Relaxed structures: ReNi4

In ReNi4, a fraction x of the Re atoms was replaced by W. Every composition used one cell of 15 atoms with 3 of these sites, and the atoms and the lattice relaxed.

ReNi4 (I4/m), relaxed in r2SCAN:
{"group": "I4/m", "cell": {"a": 5.618, "c": 3.535}, "sites": [["Ni", "8h", 0.1018, 0.7019, 0.5], ["Re", "2a", 0, 0, 0]]}

ReNi4 (I4/m), relaxed in r2SCAN+rVV10:
{"group": "I4/m", "cell": {"a": 5.601, "c": 3.524}, "sites": [["Ni", "8h", 0.1017, 0.2984, 0.5], ["Re", "2a", 0, 0, 0]]}

ReNi4 (I4/m), relaxed in HSE06:
{"group": "I4/m", "cell": {"a": 5.604, "c": 3.525}, "sites": [["Ni", "8h", 0.1017, 0.2972, 0.5], ["Re", "2a", 0, 0, 0]]}

Re2WNi12 (I4/m), relaxed in PBEsol:
{"group": "I4/m", "cell": {"a": 5.627, "c": 10.558}, "sites": [["Ni", "8h", 0.0979, 0.7013, 0.5], ["Ni", "16i", 0.1028, 0.7008, 0.1671], ["Re", "4e", 0, 0, 0.3327], ["W", "2a", 0, 0, 0]]}

Re2WNi12 (I4/m), relaxed in r2SCAN+rVV10:
{"group": "I4/m", "cell": {"a": 5.621, "c": 10.557}, "sites": [["Ni", "8h", 0.0975, 0.7011, 0.5], ["Ni", "16i", 0.1025, 0.7005, 0.1671], ["Re", "4e", 0, 0, 0.3327], ["W", "2a", 0, 0, 0]]}

Re2WNi12 (I4/m), relaxed in HSE06:
{"group": "I4/m", "cell": {"a": 5.622, "c": 10.577}, "sites": [["Ni", "8h", 0.0977, 0.7027, 0.5], ["Ni", "16i", 0.1023, 0.7021, 0.1671], ["Re", "4e", 0, 0, 0.333], ["W", "2a", 0, 0, 0]]}

ReW2Ni12 (I4/m), relaxed in PBEsol:
{"group": "I4/m", "cell": {"a": 5.647, "c": 10.543}, "sites": [["Ni", "8h", 0.1038, 0.6996, 0.5], ["Ni", "16i", 0.0987, 0.7001, 0.1662], ["Re", "2a", 0, 0, 0], ["W", "4e", 0, 0, 0.3339]]}

ReW2Ni12 (I4/m), relaxed in r2SCAN+rVV10:
{"group": "I4/m", "cell": {"a": 5.643, "c": 10.536}, "sites": [["Ni", "8h", 0.1035, 0.6994, 0.5], ["Ni", "16i", 0.0984, 0.6999, 0.1663], ["Re", "2a", 0, 0, 0], ["W", "4e", 0, 0, 0.3339]]}

ReW2Ni12 (I4/m), relaxed in HSE06:
{"group": "I4/m", "cell": {"a": 5.65, "c": 10.544}, "sites": [["Ni", "8h", 0.1033, 0.7009, 0.5], ["Ni", "16i", 0.0987, 0.7018, 0.1662], ["Re", "2a", 0, 0, 0], ["W", "4e", 0, 0, 0.334]]}

WNi4 (I4/m), relaxed in r2SCAN+rVV10:
{"group": "I4/m", "cell": {"a": 5.666, "c": 3.505}, "sites": [["Ni", "8h", 0.0992, 0.3013, 0.5], ["W", "2a", 0, 0, 0]]}
